Crystal record: CdHgAsI (P3m1)

CdHgAsI was built from CdHgAsCl (P3m1; itself made from CdS by substitution) by replacing Cl by I.

Method
PBE+D3(BJ): plane-wave DFT (VASP), gave the structure

Computing times, on virtual CPUs of a shared server
Method | k-points | One run
PBE+D3(BJ) (VASP) | 11×11×6 | 3.7 min on 1 CPU
One run is the wall time to compute the 4-atom cell from scratch, at fixed geometry with those k-points, plus any analysis of its bands, orbitals and charges, which differs between methods.

A machine-learned potential finds that this structure, once disturbed, distorts and gains at least 43 meV per atom. The formation energy's elemental references include the I2 molecule.

Structure
data_CdHgAsI
_symmetry_space_group_name_H-M 'P3m1'
_symmetry_Int_Tables_number 156
_cell_length_a 4.521
_cell_length_b 4.521
_cell_length_c 7.68
_cell_angle_alpha 90
_cell_angle_beta 90
_cell_angle_gamma 120
loop_
_atom_site_label
_atom_site_fract_x
_atom_site_fract_y
_atom_site_fract_z
I1 0.3333 0.6667 0.8702
As1 0 0 0.4042
Cd1 0 0 0.0691
Hg1 0.3333 0.6667 0.4105

Cd has 1 As at 2.57 and 3 I at 3.02 Å; Hg has 3 As at 2.61 Å.

Properties
Property | PBE+D3(BJ)
Formation energy (eV/atom) | −0.203
Volume per atom (Å³) | 33.99

It has no band gap in PBE+D3(BJ).